Relaxed structures from a DFT study of O on F's site in MgF2 (P42/mnm)

They can include metastable forms and reference structures, such as a clean host or a free molecule. Learned potentials proposed many of the starting structures, and made any amorphous part.

A periodic cell (F51Mg26O, charge -1), relaxed in r2SCAN:
78
Lattice="9.2388 0 -3.0447 0 4.6194 -9.1341 4.6194 9.2388 0" pbc="T T T"
Mg 6.935 6.923 -10.657
F 8.331 10.151 -10.678
Mg 11.565 11.578 -10.66
F 8.245 5.478 -10.614
F 10.18 8.399 -10.609
F 10.148 12.957 -10.642
Mg 9.238 4.621 -9.15
Mg 0.067 4.688 -9.139
Mg 4.564 4.659 -9.131
O 1.385 6.015 -9.14
F 6 6.041 -9.124
F 10.622 6.014 -9.098
F 7.844 7.845 -9.129
F 3.275 7.889 -9.135
Mg 4.63 9.248 -9.13
Mg 9.236 9.262 -9.138
F 6.045 10.618 -9.132
F 10.633 10.666 -9.133
F 7.844 12.44 -9.131
F 12.457 12.456 -9.109
Mg 2.245 6.868 -7.69
F 5.526 3.717 -7.619
F 3.763 5.548 -7.557
F 8.321 5.532 -7.613
Mg 6.926 6.93 -7.612
F 5.557 8.348 -7.598
F 10.151 8.351 -7.614
F 12.932 10.139 -7.616
F 3.73 10.18 -7.604
F 8.322 10.152 -7.607
Mg 6.916 11.552 -7.601
Mg 11.544 11.558 -7.611
F 5.477 12.865 -7.57
F 3.226 3.214 -6.08
F 7.84 3.231 -6.092
Mg 4.63 4.617 -6.081
Mg 9.247 4.641 -6.099
F 6.043 6.009 -6.079
F 10.635 6.054 -6.101
F 3.215 7.83 -6.116
F 7.851 7.834 -6.087
Mg 4.604 9.229 -6.091
Mg 9.241 9.244 -6.092
F 6.031 10.616 -6.07
F 10.617 10.663 -6.098
Mg 6.947 2.306 -4.568
F 0.91 3.715 -4.571
F 5.533 3.701 -4.565
F 10.184 3.779 -4.622
F 3.713 5.519 -4.556
F 8.338 5.53 -4.558
Mg 2.314 6.937 -4.597
Mg 6.939 6.922 -4.561
Mg 11.574 6.949 -4.573
F 5.524 8.309 -4.577
F 10.156 8.336 -4.575
F 8.336 10.145 -4.573
F 12.868 10.093 -4.623
Mg 2.312 2.312 -4.549
F 1.389 1.383 -3.088
F 6.022 1.412 -3.056
F 6.031 5.994 -3.059
F 3.216 7.835 -3.08
F 3.217 3.205 -3.027
F 7.84 3.225 -3.048
Mg 4.613 4.599 -3.035
Mg 9.292 4.576 -3.049
F 10.651 6.041 -3.05
F 7.845 7.842 -3.049
F 12.467 7.861 -3.05
Mg 4.623 9.231 -3.04
Mg 9.256 9.24 -3.047
F 3.767 0.929 -1.57
F 5.48 8.239 -1.57
Mg 2.249 2.248 -1.452
F 5.559 3.724 -1.524
F 3.733 5.554 -1.529
Mg 6.927 6.924 -1.527

A periodic cell (F51Mg26O, charge +1, atomic moments summing to 1.7 μB), relaxed in r2SCAN:
78
Lattice="9.2388 0 -3.0447 0 4.6194 -9.1341 4.6194 9.2388 0" pbc="T T T"
Mg 13.663 13.673 -12.107
F 8.34 5.53 -10.654
F 10.15 8.245 -10.68
F 10.137 12.93 -10.655
Mg 6.914 6.93 -10.647
F 8.344 10.129 -10.636
Mg 11.493 11.485 -10.618
Mg 4.646 4.618 -9.138
Mg 9.249 4.63 -9.11
F 6.017 6.021 -9.128
F 10.675 6.043 -9.139
F 3.169 7.791 -9.119
F 7.832 7.832 -9.134
Mg 4.623 9.246 -9.129
Mg 9.236 9.206 -9.118
F 10.636 10.597 -9.098
F 6.005 10.667 -9.144
F 7.845 12.483 -9.138
F 12.453 12.453 -9.149
F 0.912 3.729 -7.618
F 5.531 3.719 -7.607
F 3.658 5.547 -7.648
F 8.33 5.53 -7.607
Mg 6.932 6.935 -7.604
F 5.508 8.323 -7.611
F 10.149 8.309 -7.596
F 3.686 10.111 -7.6
F 8.335 10.148 -7.613
F 12.981 10.182 -7.59
Mg 6.952 11.557 -7.627
Mg 11.554 11.553 -7.6
Mg 11.561 6.937 -7.55
Mg 2.452 7.066 -7.446
F 3.227 3.248 -6.118
F 7.846 3.21 -6.073
Mg 4.624 4.635 -6.092
Mg 9.225 4.607 -6.088
F 6.007 6.04 -6.091
F 10.636 5.987 -6.088
F 7.838 7.847 -6.089
Mg 9.244 9.24 -6.085
Mg 4.666 9.28 -6.066
F 10.668 10.621 -6.069
F 6.038 10.662 -6.118
F 3.271 7.902 -5.963
Mg 2.328 2.325 -4.617
Mg 6.912 2.329 -4.559
F 0.913 3.711 -4.567
F 5.551 3.741 -4.571
F 10.16 3.676 -4.552
F 8.323 5.519 -4.563
F 3.733 5.569 -4.573
Mg 6.939 6.942 -4.567
Mg 11.491 6.868 -4.561
F 10.135 8.303 -4.564
F 8.345 10.164 -4.568
F 8.397 0.938 -4.498
F 5.562 8.361 -4.543
F 3.271 3.282 -3.154
F 1.439 1.431 -3.062
Mg 4.655 4.67 -3.058
Mg 9.245 9.232 -3.051
F 6.04 1.377 -3.043
F 7.834 3.21 -3.032
Mg 9.212 4.605 -3.041
F 10.608 5.964 -3.024
F 6.026 6.064 -3.017
F 12.368 7.727 -3.029
F 3.24 7.848 -2.971
F 7.844 7.848 -3.031
Mg 4.641 9.264 -3.047
Mg 2.448 2.439 -1.668
F 3.714 0.939 -1.518
F 5.503 3.701 -1.522
F 3.681 5.492 -1.515
Mg 6.974 6.927 -1.514
F 5.567 8.408 -1.452
O 1.263 1.229 -0.388

A periodic cell (F51Mg26O, atomic moments summing to 0.8 μB), relaxed in r2SCAN:
78
Lattice="9.2388 0 -3.0447 0 4.6194 -9.1341 4.6194 9.2388 0" pbc="T T T"
F 8.3 5.51 -10.653
Mg 6.925 6.927 -10.658
F 10.149 8.328 -10.667
F 8.326 10.147 -10.656
Mg 11.545 11.539 -10.653
F 10.15 12.945 -10.659
Mg 4.629 4.616 -9.136
Mg 9.243 4.622 -9.141
O 1.382 6.008 -9.138
F 6.012 6.026 -9.134
F 10.639 6.025 -9.122
F 7.844 7.833 -9.139
F 3.249 7.859 -9.136
Mg 4.631 9.248 -9.135
Mg 9.238 9.234 -9.135
F 6.026 10.64 -9.137
F 10.635 10.635 -9.133
F 7.838 12.465 -9.137
F 12.457 12.455 -9.134
F 5.533 3.71 -7.613
F 3.705 5.524 -7.622
F 8.325 5.524 -7.614
Mg 2.328 6.947 -7.601
Mg 6.932 6.929 -7.614
F 5.542 8.337 -7.61
F 10.151 8.33 -7.614
F 3.712 10.149 -7.61
F 8.326 10.145 -7.616
F 12.95 10.148 -7.612
Mg 6.931 11.548 -7.615
Mg 11.552 11.546 -7.612
F 5.519 12.929 -7.611
F 3.223 3.221 -6.096
F 7.842 3.214 -6.087
Mg 4.62 4.62 -6.092
Mg 9.236 4.615 -6.093
F 6.014 6.023 -6.095
F 10.635 6.014 -6.091
F 3.228 7.845 -6.082
F 7.845 7.835 -6.091
Mg 4.626 9.244 -6.089
Mg 9.239 9.239 -6.092
F 6.025 10.637 -6.093
F 10.63 10.644 -6.094
Mg 2.31 2.311 -4.575
Mg 6.923 2.306 -4.569
F 0.911 3.711 -4.57
F 5.536 3.715 -4.571
F 10.149 3.71 -4.562
F 3.712 5.53 -4.571
F 8.322 5.526 -4.572
Mg 2.312 6.93 -4.564
Mg 6.928 6.931 -4.572
Mg 11.543 6.922 -4.573
F 5.533 8.332 -4.567
F 10.149 8.328 -4.568
F 8.329 10.148 -4.569
F 12.92 10.13 -4.572
F 1.404 1.405 -3.06
F 3.23 3.225 -3.059
F 6.008 1.404 -3.044
F 7.849 3.208 -3.048
Mg 4.625 4.626 -3.048
Mg 9.231 4.624 -3.048
F 6.025 6.019 -3.05
F 10.631 6.017 -3.046
F 3.221 7.837 -3.047
F 7.842 7.837 -3.046
F 12.444 7.819 -3.046
Mg 4.624 9.244 -3.042
Mg 9.238 9.237 -3.047
Mg 13.822 9.205 -3.046
F 3.705 0.905 -1.518
Mg 2.329 2.329 -1.537
F 5.541 3.718 -1.529
F 3.712 5.531 -1.526
Mg 6.93 6.93 -1.526
F 5.518 8.31 -1.528

A periodic cell (F51Mg26O, charge +1, atomic moments summing to 1.7 μB), relaxed in r2SCAN:
78
Lattice="9.2388 0 -3.0447 0 4.6194 -9.1341 4.6194 9.2388 0" pbc="T T T"
F 8.346 5.527 -10.696
Mg 6.91 6.938 -10.659
F 10.158 8.269 -10.689
F 10.132 12.938 -10.663
F 8.33 10.13 -10.638
Mg 11.489 11.486 -10.631
F 10.672 6.045 -9.176
F 12.456 12.457 -9.165
Mg 4.652 4.61 -9.137
Mg 9.247 4.63 -9.13
O 1.266 5.899 -9.08
F 6.018 6.022 -9.144
F 3.219 7.835 -9.138
F 7.843 7.823 -9.149
Mg 9.234 9.211 -9.122
Mg 4.638 9.266 -9.137
F 10.632 10.604 -9.108
F 6.01 10.675 -9.14
F 7.847 12.482 -9.142
F 0.922 3.752 -7.657
F 3.677 5.552 -7.653
F 5.536 3.717 -7.613
F 8.331 5.526 -7.623
Mg 6.935 6.934 -7.615
Mg 11.556 6.932 -7.576
F 5.525 8.336 -7.617
F 10.148 8.307 -7.608
F 3.69 10.12 -7.606
F 8.328 10.141 -7.617
F 12.986 10.183 -7.596
Mg 6.961 11.557 -7.629
Mg 11.558 11.55 -7.609
Mg 2.466 7.079 -7.492
F 3.225 3.247 -6.117
F 7.845 3.205 -6.08
Mg 4.63 4.631 -6.096
Mg 9.221 4.598 -6.096
F 6.009 6.041 -6.1
F 10.632 5.975 -6.101
F 7.845 7.84 -6.098
Mg 9.241 9.237 -6.091
Mg 4.666 9.281 -6.074
F 10.646 10.629 -6.088
F 6.027 10.679 -6.12
F 3.274 7.898 -5.986
Mg 2.319 2.32 -4.605
Mg 6.908 2.31 -4.57
F 0.912 3.71 -4.577
F 5.553 3.736 -4.578
F 8.326 5.513 -4.576
F 3.727 5.561 -4.586
Mg 6.94 6.943 -4.577
Mg 11.487 6.87 -4.58
F 10.135 8.311 -4.568
F 5.57 8.373 -4.55
F 8.327 10.156 -4.569
F 8.341 0.907 -4.532
F 10.155 3.646 -4.528
F 3.275 3.28 -3.151
Mg 4.658 4.673 -3.068
Mg 13.654 9.043 -3.054
Mg 9.231 9.234 -3.052
F 1.435 1.439 -3.002
F 6.009 1.392 -3.038
F 7.84 3.198 -3.045
Mg 9.197 4.614 -3.043
F 10.601 5.966 -3.039
F 6.033 6.056 -3.038
F 12.359 7.719 -3.038
F 3.227 7.838 -3
F 7.846 7.843 -3.038
Mg 4.634 9.257 -3.045
Mg 2.467 2.464 -1.647
F 3.666 0.929 -1.488
F 5.519 3.72 -1.532
F 3.689 5.505 -1.53
Mg 6.955 6.936 -1.523
F 5.543 8.367 -1.483

A periodic cell (F127Mg64O, charge -1), relaxed in r2SCAN:
192
Lattice="-9.2388 -9.2388 0 9.2388 -9.2388 0 0 -9.2388 12.1788" pbc="T T T"
O 1.385 -17.088 -0.001
F -1.42 -15.253 -0.001
F -3.224 -12.464 -0.001
F -6.014 -10.663 -0.001
F -1.396 -10.635 -0.001
F 3.211 -10.628 -0.001
Mg -9.173 -9.173 0
Mg 0.001 -9.239 -0.001
Mg 4.62 -9.24 -0.001
F -3.208 -7.845 -0.001
F 1.4 -7.839 -0.001
F -5.962 -5.966 0
F -1.39 -6.031 -0.001
Mg -4.605 -4.606 -0.001
Mg -0.002 -4.623 -0.001
Mg 4.619 -4.621 -0.001
F 1.415 -3.255 -0.001
F -3.204 -3.205 -0.001
F -1.391 -1.391 -0.001
Mg 2.248 -16.23 1.442
Mg -2.307 -16.176 1.52
F -3.715 -14.771 1.527
F -5.532 -12.958 1.527
F -0.916 -12.945 1.515
F 3.728 -12.915 1.526
Mg -2.311 -11.55 1.515
Mg 2.307 -11.551 1.522
Mg -6.938 -11.55 1.52
Mg 6.95 -11.529 1.521
F -3.705 -10.156 1.515
F 0.911 -10.143 1.525
F 5.524 -10.146 1.526
F -0.904 -8.33 1.526
F 3.702 -8.33 1.524
Mg -2.313 -6.935 1.522
Mg 2.309 -6.93 1.524
F -3.675 -5.511 1.526
F 0.907 -5.539 1.524
F -0.908 -3.717 1.526
F -1.001 -17.622 1.569
F 0.935 -14.703 1.567
F -8.381 -10.241 1.568
F -5.467 -8.31 1.567
Mg -0.003 -18.482 3.027
F 3.216 -15.264 3.03
F -1.408 -15.248 3.049
Mg -4.621 -13.861 3.047
Mg 4.608 -13.871 3.029
Mg -0.001 -13.847 3.043
F -3.221 -12.461 3.046
F 6.017 -12.462 3.043
F -6.009 -10.651 3.049
F -1.398 -10.639 3.046
F 3.215 -10.629 3.049
Mg -4.61 -9.243 3.043
Mg 0.001 -9.239 3.049
Mg 4.618 -9.237 3.044
F -1.391 -6.027 3.049
Mg 0 -4.624 3.044
F -3.249 -17.06 3.056
F 1.385 -17.092 3.084
F -7.823 -12.49 3.056
F 1.39 -12.431 3.059
F 7.827 -10.652 3.075
F -3.194 -7.851 3.059
F 1.4 -7.839 3.05
F 3.217 -6.024 3.052
Mg 2.313 -16.166 4.538
F 0.904 -19.403 4.572
F -0.925 -17.575 4.572
F 3.719 -17.57 4.574
Mg -2.309 -16.168 4.561
F -3.711 -14.767 4.574
F 0.911 -14.758 4.574
F 5.532 -14.77 4.563
F -5.528 -12.953 4.574
F 8.326 -12.957 4.572
F -0.912 -12.944 4.572
F 3.71 -12.947 4.563
Mg -6.929 -11.55 4.561
Mg -2.311 -11.551 4.564
Mg 6.921 -11.558 4.568
Mg 2.313 -11.545 4.569
F -3.705 -10.153 4.572
F 5.523 -10.151 4.571
F 0.911 -10.144 4.575
F -0.905 -8.33 4.575
F 3.705 -8.331 4.571
Mg -2.305 -6.93 4.57
Mg 2.308 -6.932 4.578
F 0.908 -5.536 4.571
F -1.403 -19.882 6.091
Mg -4.62 -18.476 6.09
Mg 0 -18.478 6.076
F -3.22 -17.076 6.086
F 1.401 -17.078 6.08
F -6.019 -15.26 6.097
F -1.4 -15.257 6.085
F 3.22 -15.259 6.081
Mg -4.622 -13.862 6.097
Mg 0.003 -13.86 6.086
Mg 4.618 -13.861 6.08
F -7.837 -12.459 6.087
F -3.222 -12.462 6.085
F 1.403 -12.459 6.09
F 6.017 -12.462 6.092
F -6.017 -10.641 6.085
F -1.403 -10.643 6.086
F 3.223 -10.641 6.091
Mg -4.62 -9.237 6.086
Mg 0 -9.24 6.101
F -3.219 -7.838 6.091
F 1.401 -7.839 6.096
F -1.4 -6.019 6.091
Mg 0.003 -4.621 6.09
F -0.912 -22.183 7.604
Mg -2.31 -20.788 7.613
Mg 2.312 -20.783 7.607
F -3.704 -19.392 7.605
F 0.911 -19.382 7.602
F -5.52 -17.57 7.603
F -0.906 -17.568 7.602
F 3.705 -17.571 7.606
Mg -6.926 -16.167 7.639
Mg -2.306 -16.167 7.607
Mg 2.309 -16.17 7.599
Mg 6.931 -16.168 7.616
F -8.328 -14.758 7.603
F -3.708 -14.77 7.614
F 0.907 -14.775 7.606
F 5.528 -14.767 7.603
F -0.913 -12.958 7.605
F 3.712 -12.952 7.603
F -5.531 -12.948 7.614
Mg -2.318 -11.558 7.61
Mg 2.311 -11.55 7.616
F -3.717 -10.152 7.606
F 0.904 -10.165 7.606
F -0.924 -8.336 7.605
Mg -0.001 -23.086 9.133
F -3.22 -21.699 9.13
F 1.389 -21.669 9.117
F -1.398 -19.877 9.132
F 3.215 -19.868 9.128
Mg -4.609 -18.481 9.134
Mg 0.001 -18.477 9.128
Mg 4.618 -18.477 9.133
F -7.853 -17.092 9.093
F -3.194 -17.09 9.117
F 1.401 -17.077 9.126
F 5.99 -17.06 9.12
F -6.023 -15.265 9.148
F -1.392 -15.265 9.128
F 3.218 -15.262 9.125
F 7.831 -15.248 9.128
Mg -4.632 -13.871 9.148
Mg 0 -13.863 9.133
Mg 4.619 -13.861 9.13
F -3.222 -12.461 9.134
F 1.417 -12.49 9.12
F -1.41 -10.652 9.103
F 3.23 -10.65 9.128
Mg -0.002 -9.244 9.15
F 0.935 -23.941 10.608
F 8.24 -17.621 10.609
F -5.466 -17.548 10.609
F 0.859 -10.239 10.611
F -0.915 -22.184 10.662
F 3.728 -22.154 10.651
Mg -2.31 -20.79 10.662
Mg 2.306 -20.79 10.655
F -3.705 -19.395 10.661
F 0.911 -19.38 10.651
F 5.524 -19.385 10.65
F -0.904 -17.568 10.652
F 3.702 -17.569 10.653
Mg -6.99 -16.23 10.735
Mg -2.314 -16.174 10.655
Mg 2.309 -16.17 10.653
Mg 6.932 -16.176 10.657
F -3.676 -14.751 10.651
F 0.908 -14.778 10.653
F 5.524 -14.77 10.65
F -0.907 -12.956 10.651
F 3.708 -12.957 10.65
Mg -2.289 -11.529 10.656
Mg 2.301 -11.55 10.657
Mg 0.035 -23.149 12.178
F 1.395 -21.684 12.177
Mg -4.671 -18.446 12.178
F 5.988 -17.062 12.177
F 3.217 -15.262 12.177

A periodic cell (F127Mg64O, charge +1, atomic moments summing to 1.7 μB), relaxed in r2SCAN:
192
Lattice="-9.2388 -9.2388 0 9.2388 -9.2388 0 0 -9.2388 12.1788" pbc="T T T"
F -1.381 -15.27 0.002
F 3.162 -15.317 0.007
Mg -4.616 -13.856 0.003
F -3.214 -12.457 0
F 1.411 -12.485 0.001
F 3.227 -10.663 0
F -6.026 -10.611 0.001
F -1.4 -10.643 -0.001
Mg 0.001 -9.241 0
Mg 4.615 -9.25 0
F -3.234 -7.826 0
F 1.4 -7.841 0
F -1.415 -6.008 -0.001
F 3.226 -6.016 -0.001
Mg -4.638 -4.64 0.001
Mg -0.002 -4.618 0
F -3.258 -3.261 0.001
F -1.487 -1.492 0.001
Mg 9.058 -9.414 0.065
F -0.895 -17.569 1.518
Mg -2.319 -16.165 1.53
F -3.703 -14.768 1.514
F 0.92 -14.836 1.491
F -0.898 -12.964 1.523
F 3.689 -12.995 1.534
F -5.526 -12.938 1.513
Mg -6.921 -11.551 1.529
Mg 2.308 -11.557 1.525
Mg 6.88 -11.601 1.545
Mg -2.306 -11.547 1.522
F 0.911 -10.16 1.517
F 5.523 -10.167 1.522
F -8.329 -10.13 1.515
F -3.719 -10.136 1.522
F -5.589 -8.315 1.49
F -0.915 -8.329 1.517
F 3.715 -8.332 1.517
Mg -2.308 -6.927 1.525
Mg 2.313 -6.928 1.514
F -3.752 -5.55 1.533
F 0.913 -5.521 1.516
F -0.922 -3.715 1.522
Mg 2.439 -16.04 1.681
F -3.21 -17.086 3.041
F 1.429 -17.052 3.036
F -1.387 -15.272 3.038
Mg -4.614 -13.853 3.038
F -3.215 -12.454 3.037
F 1.408 -12.488 3.038
F -7.842 -12.445 3.04
F 3.224 -10.651 3.039
F -6.028 -10.622 3.038
F -1.398 -10.64 3.037
F 7.846 -10.634 3.02
Mg 0.002 -9.24 3.036
Mg 4.619 -9.243 3.045
F -3.242 -7.83 3.037
F 1.4 -7.84 3.027
F -1.405 -6.013 3.04
F 3.227 -6.013 3.025
Mg 0.003 -4.617 3.045
Mg 0.011 -18.468 3.074
Mg -0.005 -13.868 3.054
Mg 4.648 -13.832 3.087
F 6.022 -12.459 3.072
Mg -4.621 -9.242 3.053
F 3.261 -15.217 3.167
Mg 2.316 -6.925 4.535
F 0.92 -19.372 4.574
F -0.894 -17.56 4.574
F 3.706 -17.565 4.569
Mg -2.307 -16.168 4.571
Mg 2.307 -16.173 4.636
F -3.696 -14.762 4.551
F 0.912 -14.777 4.57
F 5.55 -14.756 4.592
F -5.521 -12.935 4.551
F -0.905 -12.949 4.567
F 3.724 -12.931 4.593
F 8.335 -12.938 4.562
Mg 2.311 -11.551 4.569
Mg -6.926 -11.545 4.571
Mg -2.303 -11.545 4.564
Mg 6.947 -11.533 4.579
F 0.912 -10.154 4.553
F -3.707 -10.145 4.566
F 5.539 -10.147 4.562
F -0.912 -8.328 4.553
F 3.713 -8.328 4.558
Mg -2.307 -6.928 4.568
F 0.915 -5.526 4.558
F -6.008 -15.248 6.048
F -1.39 -19.87 6.097
F 3.222 -19.868 6.089
Mg 0.003 -18.476 6.11
F -3.214 -17.077 6.089
F 1.401 -17.079 6.124
F -1.388 -15.257 6.088
F 3.226 -15.253 6.125
Mg 0.003 -13.852 6.096
Mg 4.628 -13.851 6.111
Mg -4.605 -13.846 6.069
F -7.838 -12.455 6.088
F 1.402 -12.454 6.094
F 6.028 -12.452 6.094
F -3.206 -12.446 6.088
F -1.387 -10.628 6.084
F 3.218 -10.63 6.09
Mg -4.612 -9.239 6.096
Mg 0.006 -9.235 6.069
Mg 4.626 -9.238 6.08
F -3.214 -7.839 6.092
F 1.403 -7.839 6.053
F -1.39 -6.022 6.09
Mg 0.001 -4.615 6.08
Mg -6.922 -16.163 7.535
F -0.91 -22.19 7.608
Mg -2.305 -20.785 7.614
Mg 2.313 -20.786 7.609
F -3.707 -19.388 7.607
F 0.913 -19.391 7.626
F -5.527 -17.562 7.604
F -0.909 -17.565 7.626
F 3.718 -17.564 7.622
Mg -2.302 -16.163 7.609
Mg 2.316 -16.164 7.642
Mg 6.934 -16.167 7.609
F -8.325 -14.773 7.603
F -3.686 -14.752 7.588
F 0.918 -14.759 7.622
F 5.54 -14.768 7.63
F -5.512 -12.927 7.588
F -0.899 -12.932 7.619
F 3.712 -12.937 7.63
Mg -2.286 -11.527 7.603
Mg 2.314 -11.541 7.61
F -3.693 -10.142 7.619
F 0.917 -10.134 7.612
F -0.896 -8.322 7.61
F -5.978 -15.214 9.014
Mg -0.002 -23.098 9.117
F -3.216 -21.695 9.139
F 1.407 -21.715 9.135
F -1.397 -19.879 9.139
F 3.228 -19.887 9.14
Mg -4.608 -18.477 9.116
Mg 0.001 -18.478 9.143
Mg 4.623 -18.48 9.136
F -7.81 -17.052 9.104
F -3.226 -17.069 9.134
F 7.858 -15.276 9.147
F -1.402 -15.247 9.139
Mg 0.006 -13.851 9.136
Mg 4.625 -13.854 9.14
Mg -4.59 -13.83 9.092
F -3.212 -12.453 9.107
F 3.21 -10.616 9.147
Mg 0.017 -9.217 9.108
F 1.401 -17.078 9.15
F 6.05 -17.094 9.153
F 3.228 -15.252 9.153
F 1.389 -12.421 9.155
F -1.38 -10.621 9.176
Mg -6.804 -16.05 10.502
F -0.905 -22.201 10.65
F 3.691 -22.232 10.647
F -3.715 -19.383 10.65
F -3.75 -14.787 10.646
Mg -2.358 -11.6 10.64
F 0.929 -24.034 10.662
Mg -2.305 -20.787 10.655
Mg 2.308 -20.796 10.653
F 0.911 -19.397 10.663
F 5.526 -19.405 10.658
F -0.913 -17.567 10.663
F 3.718 -17.569 10.661
F 8.389 -17.552 10.711
F -5.537 -17.543 10.657
Mg -2.308 -16.166 10.652
Mg 2.313 -16.168 10.664
Mg 6.918 -16.149 10.66
F 0.916 -14.758 10.661
F 5.536 -14.764 10.664
F -0.921 -12.95 10.657
F 3.718 -12.94 10.665
Mg 2.338 -11.553 10.661
F 0.933 -10.078 10.711
O -7.978 -17.243 11.788
Mg -0.007 -23.085 12.173
Mg -4.596 -18.481 12.172
F 6.049 -17.103 12.175
F 1.382 -12.422 12.174

A periodic cell (F127Mg64O, atomic moments summing to 0.8 μB), relaxed in r2SCAN:
192
Lattice="-9.2388 -9.2388 0 9.2388 -9.2388 0 0 -9.2388 12.1788" pbc="T T T"
O 1.385 -17.087 0
F -1.391 -15.267 0
Mg -0.002 -13.851 0
F -3.219 -12.457 0
F 1.4 -12.456 0
F -6.026 -10.633 0
F -1.4 -10.639 0
F 3.219 -10.638 0
Mg -4.613 -9.241 -0.001
Mg 0 -9.239 0
Mg 4.619 -9.24 0
F -3.218 -7.838 0
F 1.399 -7.839 0
F 6.011 -7.835 0
F -5.994 -5.997 0
F -1.398 -6.019 0
F 3.221 -6.019 0
Mg -4.612 -4.612 -0.001
Mg -0.001 -4.618 0
Mg 4.619 -4.619 0
F -3.222 -3.221 0
F 1.403 -3.224 0
F -1.417 -1.42 0
Mg -0.041 -0.04 -0.001
F -0.935 -17.586 1.527
Mg -2.314 -16.173 1.524
Mg 2.333 -16.144 1.54
F -3.706 -14.766 1.52
F 0.91 -14.767 1.518
F -5.528 -12.946 1.521
F -0.912 -12.95 1.523
F 3.715 -12.942 1.526
Mg -6.933 -11.551 1.525
Mg 6.925 -11.553 1.527
Mg -2.309 -11.547 1.524
Mg 2.311 -11.547 1.523
F -8.343 -10.17 1.526
F 0.909 -10.15 1.522
F 5.526 -10.151 1.524
F -3.709 -10.148 1.523
F -5.529 -8.33 1.518
F -0.911 -8.33 1.522
F 3.707 -8.33 1.522
Mg -2.307 -6.926 1.522
Mg 2.31 -6.929 1.521
F -3.702 -5.523 1.527
F 0.91 -5.53 1.522
F -0.913 -3.713 1.524
Mg 0.004 -18.473 3.043
F -3.228 -17.074 3.048
F -1.399 -15.259 3.042
Mg -4.619 -13.858 3.044
Mg -0.001 -13.859 3.047
Mg 4.625 -13.852 3.049
F -7.836 -12.464 3.048
F -3.22 -12.458 3.044
F 1.4 -12.46 3.043
F -6.019 -10.638 3.043
F -1.399 -10.638 3.044
F 3.219 -10.637 3.047
F 7.84 -10.64 3.046
Mg -4.62 -9.239 3.047
Mg 0 -9.239 3.045
Mg 4.619 -9.239 3.046
F -3.222 -7.837 3.042
F 1.399 -7.839 3.043
F -1.398 -6.02 3.047
F 3.221 -6.019 3.042
Mg 0.001 -4.619 3.045
F 1.404 -17.072 3.057
F 3.229 -15.25 3.061
F 6.021 -12.457 3.05
F 0.912 -19.388 4.567
F -0.911 -17.567 4.567
F 3.712 -17.565 4.569
Mg -2.309 -16.168 4.566
Mg 2.309 -16.168 4.575
F -3.707 -14.766 4.565
F 0.913 -14.765 4.569
F 5.533 -14.766 4.57
F -5.528 -12.946 4.565
F -0.91 -12.947 4.567
F 3.711 -12.945 4.57
F 8.329 -12.948 4.568
Mg -6.929 -11.548 4.567
Mg -2.309 -11.548 4.566
Mg 2.309 -11.548 4.568
Mg 6.933 -11.545 4.57
F -3.708 -10.148 4.567
F 0.91 -10.148 4.567
F 5.53 -10.149 4.568
F -0.91 -8.329 4.567
F 3.708 -8.328 4.567
Mg -2.309 -6.929 4.568
Mg 2.31 -6.928 4.563
F 0.911 -5.529 4.567
F -1.398 -19.876 6.092
Mg 0.001 -18.476 6.087
F -3.22 -17.077 6.089
F 1.4 -17.077 6.095
F -6.018 -15.256 6.085
F -1.399 -15.257 6.088
F 3.221 -15.256 6.093
Mg -4.617 -13.856 6.087
Mg 0 -13.857 6.09
Mg 4.621 -13.856 6.091
F -7.839 -12.458 6.089
F -3.218 -12.457 6.088
F 1.4 -12.458 6.09
F 6.021 -12.457 6.09
F -6.019 -10.637 6.088
F -1.398 -10.637 6.086
F 3.22 -10.638 6.09
Mg -4.619 -9.239 6.09
Mg 0.001 -9.237 6.091
Mg 4.62 -9.238 6.089
F -3.22 -7.838 6.089
F 1.4 -7.838 6.083
F -1.399 -6.018 6.09
Mg 0 -4.618 6.089
F -0.911 -22.187 7.612
Mg -2.309 -20.786 7.612
Mg 2.309 -20.786 7.61
F -3.709 -19.388 7.611
F 0.91 -19.388 7.612
F -5.527 -17.565 7.61
F -0.911 -17.568 7.612
F 3.708 -17.568 7.611
Mg -6.929 -16.167 7.603
Mg -2.309 -16.168 7.61
Mg 2.311 -16.167 7.615
Mg 6.93 -16.168 7.612
F -8.327 -14.766 7.61
F -3.706 -14.766 7.608
F 0.91 -14.769 7.611
F 5.531 -14.766 7.613
F -5.528 -12.945 7.608
F -0.91 -12.948 7.611
F 3.71 -12.946 7.613
Mg -2.305 -11.544 7.608
Mg 2.309 -11.547 7.612
F -3.709 -10.149 7.61
F 0.911 -10.149 7.611
F -0.911 -8.328 7.611
Mg -0.001 -23.098 9.132
F -3.22 -21.696 9.134
F 1.4 -21.7 9.134
F -1.398 -19.877 9.135
F 3.219 -19.877 9.132
Mg -4.621 -18.478 9.132
Mg 0.001 -18.477 9.133
Mg 4.619 -18.478 9.133
F -7.835 -17.071 9.121
F -3.222 -17.076 9.135
F 1.399 -17.077 9.136
F 6.011 -17.074 9.13
F -1.398 -15.26 9.132
F 3.221 -15.257 9.137
F 7.84 -15.26 9.137
F -6.01 -15.249 9.118
Mg -4.613 -13.851 9.129
Mg 0 -13.859 9.133
Mg 4.62 -13.857 9.134
F -3.217 -12.456 9.127
F 1.402 -12.464 9.13
F -1.399 -10.639 9.132
F 3.22 -10.638 9.136
Mg 0.005 -9.234 9.135
Mg -6.906 -16.145 10.639
F 0.91 -24.005 10.661
F -0.911 -22.188 10.656
F 3.715 -22.181 10.652
Mg -2.309 -20.787 10.655
Mg 2.311 -20.786 10.655
F -3.709 -19.387 10.655
F 0.91 -19.388 10.656
F 5.527 -19.39 10.654
F -5.529 -17.569 10.661
F -0.911 -17.568 10.656
F 3.708 -17.568 10.656
F 8.303 -17.585 10.651
Mg -2.308 -16.166 10.656
Mg 2.31 -16.168 10.657
Mg 6.924 -16.173 10.654
F -3.702 -14.762 10.651
F 0.91 -14.769 10.656
F 5.533 -14.765 10.658
F -0.912 -12.951 10.654
F 3.711 -12.945 10.658
Mg -2.314 -11.553 10.651
Mg 2.306 -11.552 10.654
F 0.895 -10.171 10.652
